Computed properties of ScYAlN3 (P-3m1)

This crystal was built from ScInAlN3 (P-3m1; itself made from ScN by substitution) by replacing In by Y.

Method
r2SCAN: meta-GGA DFT (our DFT code), gave the structure
HSE06: hybrid DFT (VASP), at the r2SCAN geometry

Computing times, on virtual CPUs of a shared AMD EPYC server
Method | k-points | One run
r2SCAN (our DFT code) | 11×11×2 | 38 s on 1 CPU
MS0 (VASP) | 11×11×2 | not given
r2SCAN+SOC (our DFT code) | 11×11×2 | 69 s on 1 CPU
DD-r2SCANH (VASP) | 6×6×1 | not given
HSE06 (VASP) | 6×6×1 | not given
One run is the wall time to compute the 12-atom cell from scratch, at fixed geometry with those k-points, plus any analysis of its bands, orbitals and charges, which differs between methods. One run of DD-r2SCANH (VASP) leaves out the run for its permittivity.

For the thermal conductivity, force constants were fitted to randomly displaced supercells, with k-meshes of their own, for the phonons' Boltzmann equation with three-phonon, four-phonon and isotope scattering. The crystal is perfect, ordered and at its 0 K volume, and conduction and scattering by electrons are left out. With r2SCAN or PBEsol, half of about 90 measured crystals came within a fifth and nine in ten within a factor of 2, not counting the softest and most anharmonic, for which no value is given. Heat that tunnels between modes is added, by Wigner's formula. Where vibrations are sensitive to thermal motion, as here, PBEsol has typically come out a sixth too low. A random alloy can conduct several times less than an ordered one, and tens of times less if its masses differ widely. A learned potential lacks long-range dipole forces, and is typically 10 to 25% from DFT.

Structure
The crystal is trigonal (P-3m1). Its primitive cell in POSCAR format:
ScYAlN3
1.0
3.1915 0 0
-1.5958 2.7639 0
0 0 15.5072
N Al Sc Y
6 2 2 2
Direct
0 0 0
0.6667 0.3333 0.833
0.3333 0.6667 0.6888
0 0 0.5
0.6667 0.3333 0.3112
0.3333 0.6667 0.167
0 0 0.7606
0 0 0.2394
0.6667 0.3333 0.0838
0.3333 0.6667 0.9162
0.6667 0.3333 0.5949
0.3333 0.6667 0.4051

Properties
Property | r2SCAN | HSE06
Band gap (eV) | 0.65 | 1.25
Formation energy (eV/atom) | −1.688 | n/a
Volume per atom (Å³) | 11.40 | n/a
Mean lattice thermal conductivity at 300 K (W/(m K)) | 5.90 | n/a

In r2SCAN the gap is indirect; the valence edge is mainly N p; the conduction edge is mainly Y d and Sc d. LDA in the program Quantum ESPRESSO disagrees on the band gap, giving 0.10 eV. Local-orbital LDA in the program CP2K disagrees on the band gap, giving 0.15 eV.

Stability
At 0 K, r2SCAN finds no imaginary vibration at the zone centre.